Relaxed structures: Ir3Rh3Pt2Al8

The Rh and Ir atoms of Ir3Rh3Pt2Al8 were arranged in different patterns on the sites that they share. All patterns used one cell of 16 atoms with 6 of these sites, and the atoms and the lattice relaxed.

Ir3Rh3Pt2Al8 (Fmm2), Fmm2 order with 57% unlike pairs, relaxed in r2SCAN (our DFT code):
{"group": "Fmm2", "cell": {"a": 6.475, "b": 8.203, "c": 16.398}, "sites": [["Al", "8b", 0.25, 0.25, 0.1283], ["Al", "8b", 0.25, 0.25, 0.3718], ["Al", "8d", 0.2499, 0, 0.7502], ["Al", "8d", 0.25, 0, 0.9998], ["Ir", "4a", 0, 0, 0.1234], ["Ir", "4a", 0, 0, 0.3762], ["Ir", "4a", 0, 0, 0.6243], ["Pt", "8c", 0, 0.2498, 0.9998], ["Rh", "4a", 0, 0, 0.8762], ["Rh", "8c", 0, 0.2498, 0.2501]]}

Ir3Rh3Pt2Al8 (Fmm2), Fmm2 order with 57% unlike pairs, relaxed in PBEsol (VASP):
{"group": "Fmm2", "cell": {"a": 6.483, "b": 8.178, "c": 16.354}, "sites": [["Al", "8b", 0.25, 0.25, 0.1283], ["Al", "8b", 0.25, 0.25, 0.3718], ["Al", "8d", 0.2496, 0, 0.7502], ["Al", "8d", 0.2497, 0, 0.9997], ["Ir", "4a", 0, 0, 0.1235], ["Ir", "4a", 0, 0, 0.3762], ["Ir", "4a", 0, 0, 0.6242], ["Pt", "8c", 0, 0.2498, 0.9998], ["Rh", "4a", 0, 0, 0.8762], ["Rh", "8c", 0, 0.2498, 0.2501]]}

Ir3Rh3Pt2Al8 (C2/m), relaxed in PBEsol (VASP):
{"group": "C2/m", "cell": {"a": 8.184, "b": 6.47, "c": 9.15, "beta": 116.54}, "sites": [["Al", "4f", 0.25, 0.25, 0.5], ["Al", "4g", 0, 0.2493, 0], ["Al", "8j", 0.1224, 0.2491, 0.7444], ["Ir", "2d", 0, 0.5, 0.5], ["Ir", "4i", 0.1238, 0.5, 0.2479], ["Pt", "4i", 0.2494, 0, 0.9997], ["Rh", "2c", 0, 0, 0.5], ["Rh", "4i", 0.1234, 0, 0.2465]]}

Ir3Rh3Pt2Al8 (Fmm2), Fmm2 order with 71% unlike pairs, relaxed in r2SCAN (our DFT code):
{"group": "Fmm2", "cell": {"a": 6.464, "b": 16.414, "c": 8.209}, "sites": [["Al", "8b", 0.25, 0.25, 0.2498], ["Al", "8d", 0.2492, 0, 0.2502], ["Al", "16e", 0.2492, 0.1221, 0.9997], ["Ir", "4a", 0, 0, 0.5002], ["Ir", "8c", 0, 0.1267, 0.7498], ["Pt", "8c", 0, 0.2498, 0.9998], ["Rh", "4a", 0, 0, 0.9996], ["Rh", "8c", 0, 0.126, 0.25]]}

Ir3Rh3Pt2Al8 (Fmm2), Fmm2 order with 71% unlike pairs, relaxed in PBEsol (VASP):
{"group": "Fmm2", "cell": {"a": 6.471, "b": 16.37, "c": 8.184}, "sites": [["Al", "8b", 0.25, 0.25, 0.2498], ["Al", "8d", 0.2488, 0, 0.2502], ["Al", "16e", 0.249, 0.1221, 0.9998], ["Ir", "4a", 0, 0, 0.5001], ["Ir", "8c", 0, 0.1267, 0.7498], ["Pt", "8c", 0, 0.2498, 0.9998], ["Rh", "4a", 0, 0, 0.9996], ["Rh", "8c", 0, 0.1261, 0.25]]}

Ir3Rh3Pt2Al8 (Fmm2), Fmm2 order with 43% unlike pairs, relaxed in r2SCAN (our DFT code):
{"group": "Fmm2", "cell": {"a": 6.476, "b": 8.203, "c": 16.397}, "sites": [["Al", "8b", 0.25, 0.25, 0.2503], ["Al", "8b", 0.25, 0.25, 0.4995], ["Al", "8d", 0.249, 0, 0.1219], ["Al", "8d", 0.2494, 0, 0.8777], ["Ir", "4a", 0, 0, 0.4996], ["Ir", "8c", 0, 0.2499, 0.6262], ["Pt", "4a", 0, 0, 0.2501], ["Pt", "4a", 0, 0, 0.7505], ["Rh", "4a", 0, 0, 0.9997], ["Rh", "8c", 0, 0.2499, 0.3734]]}

Ir3Rh3Pt2Al8 (Fmm2), Fmm2 order with 43% unlike pairs, relaxed in PBEsol (VASP):
{"group": "Fmm2", "cell": {"a": 6.483, "b": 8.179, "c": 16.353}, "sites": [["Al", "8b", 0.25, 0.25, 0.2504], ["Al", "8b", 0.25, 0.25, 0.4994], ["Al", "8d", 0.2489, 0, 0.1219], ["Al", "8d", 0.2492, 0, 0.8777], ["Ir", "4a", 0, 0, 0.4996], ["Ir", "8c", 0, 0.2499, 0.6262], ["Pt", "4a", 0, 0, 0.2501], ["Pt", "4a", 0, 0, 0.7505], ["Rh", "4a", 0, 0, 0.9997], ["Rh", "8c", 0, 0.2499, 0.3734]]}
